Computed properties of VMoRh10 (Imm2)

This crystal was derived from CrRh5 (P-62m) by replacing 50% of the Cr by V in an ordered pattern, then replacing Cr by Mo.

PBEsol: plane-wave DFT (our DFT code), gave the structure
HSE06: hybrid DFT (our DFT code), at the PBEsol geometry
SevenNet-0: machine-learned potential, relaxed for itself

Computing times, on virtual CPUs of a shared AMD EPYC server
Method | k-points | One run
PBEsol (our DFT code) | 7×7×7 | 1.7 min on 2 CPUs
r2SCAN (VASP) | 7×7×7 | not given
HSE06 (our DFT code) | 7×7×7 | 2.2 min on 12 CPUs
SevenNet-0 | n/a | under 1 s on 1 CPU
One run is the wall time to compute the 12-atom cell from scratch, at fixed geometry with those k-points, plus any analysis of its bands, orbitals and charges, which differs between methods.

HSE06 tends to make a metal's bands too wide and its moments too large, so a GGA is often nearer to measurement. The density of states is a broadened average over interpolated bands, and can be 20% or more from the value at the Fermi level itself.

{"space_group": "Imm2 (No. 44)", "abc_angstrom": [8.095, 8.582, 4.675], "angles": [90, 90, 90], "sites": [["V", "2a", 0, 0, 0.0002], ["Mo", "2b", 0, 0.5, 0.0002], ["Rh", "4c", 0.1657, 0, 0.4991], ["Rh", "4c", 0.3322, 0, 0.0009], ["Rh", "8e", 0.3328, 0.2513, 0.3327], ["Rh", "4d", 0, 0.2489, 0.3344]]}

Method | Formation energy (eV/atom) | Volume per atom (Å³) | Bulk modulus (GPa) | Density of states within 0.4 eV of E_F (states/eV per atom)
PBEsol | −0.211 | 13.53 | n/a | 1.08
HSE06 | n/a | n/a | n/a | 0.79
SevenNet-0 | −0.204 | 14.24 | 250 | n/a

It has no band gap in PBEsol, and the states at the Fermi level are mainly Rh d. It has none in HSE06 either.

At 0 K, SevenNet-0 finds no imaginary vibration at the zone centre.